Tetragonal UCo5Si3 from first principles

This crystal was derived from UFe5Si3 (P4/mmm) by replacing Fe by Co.

Method
We optimised the atoms and lattice with plane-wave PBEsol in our DFT code, keeping the symmetry. We then ran the hybrid HSE06 (our DFT code) on the result.

Computing times, on virtual CPUs of a shared AMD EPYC server
Method | k-points | One run
PBEsol (our DFT code) | 8×8×4 | 3.2 min on 1 CPU
r2SCAN (our DFT code) | 8×8×4 | 1.7 min on 2 CPUs
HSE06 (our DFT code) | 8×8×4 | 8.5 min on 16 CPUs
HSE03 (our DFT code) | 8×8×4 | 5.6 min on 16 CPUs
One run is the wall time to compute the 9-atom cell from scratch, at fixed geometry with those k-points, plus any analysis of its bands, orbitals and charges, which differs between methods.

In compounds of U, Np and Pu the orbital moment opposes the spin and is usually the larger, so a spin moment doesn't compare with a measured moment. Several 5f metals to which DFT gives moments, such as δ-Pu and UAl2, really have no magnetic order. Spin-orbit coupling is strong in a 5f shell, and a method leaves it out unless its name or settings say otherwise. PBEsol: Without a Hubbard U, the 5f levels lie too near the Fermi level, and PBEsol's volumes for magnetic 5f compounds are typically 4 to 5% below the measured ones. HSE06: A partly filled 5f shell can settle in one of several states, which need not be the lowest, nor the same in every cell. HSE06 tends to make a metal's bands too wide and its moments too large, so a GGA is often nearer to measurement. Bulk UCo5Si3 was computed with parallel spins. At its relaxed geometry under PBEsol, the lower of two antiparallel starts ends within 15 meV per magnetic atom, so the true order is left open.

Structure
The crystal is tetragonal (P4/mmm). Its primitive cell in fractional coordinates:
a, b, c = 3.846, 3.846, 7.548 Å; α, β, γ = 90°, 90°, 90°
Si 0.5 0.5 0.1568
Si 0.5 0.5 0.8432
Si 0 0 0.5
Co 0 0.5 0.3158
Co 0.5 0 0.3158
Co 0.5 0 0.6842
Co 0.5 0.5 0.5
Co 0 0.5 0.6842
U 0 0 0

Stability
At 0 K, PBEsol finds no imaginary vibration at the zone centre.

Properties
Property | Method and value
Formation energy (eV/atom) | PBEsol gives −0.467
Spin moment per atom (μB) | PBEsol gives 0.60, HSE06 gives 0.79
Volume per atom (Å³) | PBEsol gives 12.41
Bulk modulus (GPa) | PBEsol gives 174

It has no band gap in PBEsol, and the states at the Fermi level are mainly Co d and U f. It has none in HSE06 or HSE03 either. In VASP, PBEsol converged to another spin state.